Relaxed structures: ZrNb3V8

In ZrNb3V8, one V atom in 24 (site 2 of 4) was replaced by Fe, Hf or Ta. All runs used one cell of 36 atoms, in which the atoms and the lattice relaxed.

ZrNb3V8 (P3m1), relaxed in HSE06:
{"group": "P3m1", "cell": {"a": 5.153, "c": 7.905}, "sites": [["Nb", "1a", 0, 0, 0.6194], ["Nb", "1b", "1/3", "2/3", 0.1259], ["Nb", "1b", "1/3", "2/3", 0.5016], ["V", "1c", "2/3", "1/3", 0.0624], ["V", "1c", "2/3", "1/3", 0.562], ["V", "3d", 0.0071, 0.5036, 0.8091], ["V", "3d", 0.3281, 0.164, 0.3173], ["Zr", "1a", 0, 0, 0.9997]]}

ZrNb3V8 (P3m1), relaxed in HISS:
{"group": "P3m1", "cell": {"a": 5.157, "c": 7.836}, "sites": [["Nb", "1a", 0, 0, 0.3809], ["Nb", "1b", "1/3", "2/3", 0.4982], ["Nb", "1b", "1/3", "2/3", 0.8749], ["V", "1c", "2/3", "1/3", 0.438], ["V", "1c", "2/3", "1/3", 0.9378], ["V", "3d", 0.0082, 0.5041, 0.1904], ["V", "3d", 0.3271, 0.1636, 0.6828], ["Zr", "1a", 0, 0, 0.0004]]}

Fe substituting for V (site 2 of 4) in ZrNb3V8 (P3m1), 1 in 24, relaxed in r2SCAN:
{"group": "P31m", "cell": {"a": 8.909, "c": 8.011}, "sites": [["Fe", "1a", 0, 0, 0.0626], ["Nb", "3c", 0, 0.3319, 0.6195], ["Nb", "3c", 0, 0.6669, 0.1269], ["Nb", "3c", 0, 0.6679, 0.5011], ["V", "1a", 0, 0, 0.5625], ["V", "2b", "1/3", "2/3", 0.0631], ["V", "2b", "1/3", "2/3", 0.5623], ["V", "3c", 0, 0.1659, 0.3112], ["V", "3c", 0, 0.8338, 0.8145], ["V", "6d", 0.1631, 0.6674, 0.8088], ["V", "6d", 0.1643, 0.4967, 0.3168], ["Zr", "3c", 0, 0.3326, 0.0004]]}

Fe substituting for V (site 2 of 4) in ZrNb3V8 (P3m1), 1 in 24, relaxed in PBEsol:
{"group": "P31m", "cell": {"a": 8.812, "c": 7.984}, "sites": [["Fe", "1a", 0, 0, 0.0629], ["Nb", "3c", 0, 0.3322, 0.6196], ["Nb", "3c", 0, 0.6673, 0.127], ["Nb", "3c", 0, 0.6677, 0.501], ["V", "1a", 0, 0, 0.5626], ["V", "2b", "1/3", "2/3", 0.0632], ["V", "2b", "1/3", "2/3", 0.5622], ["V", "3c", 0, 0.1661, 0.3118], ["V", "3c", 0, 0.8335, 0.8139], ["V", "6d", 0.1631, 0.6674, 0.8089], ["V", "6d", 0.1642, 0.4968, 0.3165], ["Zr", "3c", 0, 0.3322, 0.0006]]}

Fe substituting for V (site 2 of 4) in ZrNb3V8 (P3m1), 1 in 24, relaxed in HSE06:
{"group": "P31m", "cell": {"a": 8.909, "c": 7.888}, "sites": [["Fe", "1a", 0, 0, 0.062], ["Nb", "3c", 0, 0.3319, 0.619], ["Nb", "3c", 0, 0.6657, 0.1263], ["Nb", "3c", 0, 0.668, 0.5016], ["V", "1a", 0, 0, 0.5626], ["V", "2b", "1/3", "2/3", 0.0627], ["V", "2b", "1/3", "2/3", 0.5621], ["V", "3c", 0, 0.1659, 0.3103], ["V", "3c", 0, 0.8339, 0.8159], ["V", "6d", 0.163, 0.6675, 0.8093], ["V", "6d", 0.1642, 0.4964, 0.3169], ["Zr", "3c", 0, 0.3336, 0.0001]]}

Fe substituting for V (site 2 of 4) in ZrNb3V8 (P3m1), 1 in 24, relaxed in HISS:
{"group": "P31m", "cell": {"a": 8.91, "c": 7.833}, "sites": [["Fe", "1a", 0, 0, 0.0614], ["Nb", "3c", 0, 0.332, 0.6188], ["Nb", "3c", 0, 0.6652, 0.126], ["Nb", "3c", 0, 0.668, 0.5018], ["V", "1a", 0, 0, 0.5623], ["V", "2b", "1/3", "2/3", 0.0624], ["V", "2b", "1/3", "2/3", 0.5621], ["V", "3c", 0, 0.166, 0.3098], ["V", "3c", 0, 0.8341, 0.8167], ["V", "6d", 0.1627, 0.6675, 0.8095], ["V", "6d", 0.164, 0.496, 0.317], ["Zr", "3c", 0, 0.3339, 0.9998]]}

Hf substituting for V (site 2 of 4) in ZrNb3V8 (P3m1), 1 in 24, relaxed in r2SCAN:
{"group": "P31m", "cell": {"a": 8.854, "c": 8.271}, "sites": [["Hf", "1a", 0, 0, 0.0616], ["Nb", "3c", 0, 0.3352, 0.6205], ["Nb", "3c", 0, 0.6622, 0.1307], ["Nb", "3c", 0, 0.6647, 0.5005], ["V", "1a", 0, 0, 0.5608], ["V", "2b", "1/3", "2/3", 0.0638], ["V", "2b", "1/3", "2/3", 0.562], ["V", "3c", 0, 0.1736, 0.3267], ["V", "3c", 0, 0.8247, 0.796], ["V", "6d", 0.1649, 0.6668, 0.8077], ["V", "6d", 0.1654, 0.4986, 0.3183], ["Zr", "3c", 0, 0.337, 0.9994]]}

Hf substituting for V (site 2 of 4) in ZrNb3V8 (P3m1), 1 in 24, relaxed in PBEsol:
{"group": "P31m", "cell": {"a": 8.769, "c": 8.216}, "sites": [["Hf", "1a", 0, 0, 0.0622], ["Nb", "3c", 0, 0.3351, 0.6209], ["Nb", "3c", 0, 0.6622, 0.1303], ["Nb", "3c", 0, 0.6648, 0.5003], ["V", "1a", 0, 0, 0.5613], ["V", "2b", "1/3", "2/3", 0.0636], ["V", "2b", "1/3", "2/3", 0.562], ["V", "3c", 0, 0.1736, 0.3261], ["V", "3c", 0, 0.8249, 0.7973], ["V", "6d", 0.1648, 0.6668, 0.8077], ["V", "6d", 0.1653, 0.4984, 0.3178], ["Zr", "3c", 0, 0.3371, 0.9994]]}

Hf substituting for V (site 2 of 4) in ZrNb3V8 (P3m1), 1 in 24, relaxed in HSE06:
{"group": "P31m", "cell": {"a": 8.869, "c": 8.122}, "sites": [["Hf", "1a", 0, 0, 0.0578], ["Nb", "3c", 0, 0.3348, 0.6198], ["Nb", "3c", 0, 0.6627, 0.1301], ["Nb", "3c", 0, 0.665, 0.5017], ["V", "1a", 0, 0, 0.5591], ["V", "2b", "1/3", "2/3", 0.0646], ["V", "2b", "1/3", "2/3", 0.5624], ["V", "3c", 0, 0.1745, 0.3271], ["V", "3c", 0, 0.8219, 0.7922], ["V", "6d", 0.1651, 0.6668, 0.8087], ["V", "6d", 0.1652, 0.4987, 0.3193], ["Zr", "3c", 0, 0.3363, 0]]}

Hf substituting for V (site 2 of 4) in ZrNb3V8 (P3m1), 1 in 24, relaxed in HISS:
{"group": "P31m", "cell": {"a": 8.885, "c": 8.048}, "sites": [["Hf", "1a", 0, 0, 0.0509], ["Nb", "3c", 0, 0.3346, 0.6201], ["Nb", "3c", 0, 0.6627, 0.1291], ["Nb", "3c", 0, 0.6644, 0.5023], ["V", "1a", 0, 0, 0.5549], ["V", "2b", "1/3", "2/3", 0.0675], ["V", "2b", "1/3", "2/3", 0.5644], ["V", "3c", 0, 0.1752, 0.3254], ["V", "3c", 0, 0.8197, 0.7864], ["V", "6d", 0.1646, 0.6666, 0.8112], ["V", "6d", 0.1647, 0.498, 0.3201], ["Zr", "3c", 0, 0.3358, 0.0011]]}

Ta substituting for V (site 2 of 4) in ZrNb3V8 (P3m1), 1 in 24, relaxed in r2SCAN:
{"group": "P31m", "cell": {"a": 8.88, "c": 8.19}, "sites": [["Nb", "3c", 0, 0.3343, 0.6202], ["Nb", "3c", 0, 0.6652, 0.1294], ["Nb", "3c", 0, 0.6658, 0.5004], ["Ta", "1a", 0, 0, 0.0628], ["V", "1a", 0, 0, 0.5618], ["V", "2b", "1/3", "2/3", 0.0633], ["V", "2b", "1/3", "2/3", 0.5619], ["V", "3c", 0, 0.1724, 0.3235], ["V", "3c", 0, 0.8266, 0.8014], ["V", "6d", 0.1645, 0.6665, 0.8077], ["V", "6d", 0.165, 0.4987, 0.3178], ["Zr", "3c", 0, 0.3354, 0.9995]]}

Ta substituting for V (site 2 of 4) in ZrNb3V8 (P3m1), 1 in 24, relaxed in PBEsol:
{"group": "P31m", "cell": {"a": 8.786, "c": 8.156}, "sites": [["Nb", "3c", 0, 0.3343, 0.6206], ["Nb", "3c", 0, 0.665, 0.1293], ["Nb", "3c", 0, 0.6658, 0.5003], ["Ta", "1a", 0, 0, 0.063], ["V", "1a", 0, 0, 0.5619], ["V", "2b", "1/3", "2/3", 0.0633], ["V", "2b", "1/3", "2/3", 0.5619], ["V", "3c", 0, 0.1724, 0.3231], ["V", "3c", 0, 0.8266, 0.8018], ["V", "6d", 0.1645, 0.6667, 0.8078], ["V", "6d", 0.165, 0.4986, 0.3175], ["Zr", "3c", 0, 0.3357, 0.9996]]}

Ta substituting for V (site 2 of 4) in ZrNb3V8 (P3m1), 1 in 24, relaxed in HSE06:
{"group": "P31m", "cell": {"a": 8.898, "c": 8.027}, "sites": [["Nb", "3c", 0, 0.334, 0.6193], ["Nb", "3c", 0, 0.6654, 0.1279], ["Nb", "3c", 0, 0.6661, 0.5016], ["Ta", "1a", 0, 0, 0.0621], ["V", "1a", 0, 0, 0.5615], ["V", "2b", "1/3", "2/3", 0.0629], ["V", "2b", "1/3", "2/3", 0.5616], ["V", "3c", 0, 0.1732, 0.3242], ["V", "3c", 0, 0.8253, 0.8009], ["V", "6d", 0.1645, 0.6665, 0.808], ["V", "6d", 0.1646, 0.4985, 0.3183], ["Zr", "3c", 0, 0.335, 0.9995]]}

Ta substituting for V (site 2 of 4) in ZrNb3V8 (P3m1), 1 in 24, relaxed in HISS:
{"group": "P31m", "cell": {"a": 8.925, "c": 7.934}, "sites": [["Nb", "3c", 0, 0.334, 0.6191], ["Nb", "3c", 0, 0.6658, 0.1264], ["Nb", "3c", 0, 0.6659, 0.502], ["Ta", "1a", 0, 0, 0.0617], ["V", "1a", 0, 0, 0.5611], ["V", "2b", "1/3", "2/3", 0.0629], ["V", "2b", "1/3", "2/3", 0.5617], ["V", "3c", 0, 0.1739, 0.3245], ["V", "3c", 0, 0.8245, 0.8009], ["V", "6d", 0.1638, 0.6666, 0.8088], ["V", "6d", 0.164, 0.4978, 0.3181], ["Zr", "3c", 0, 0.3346, 0.9995]]}
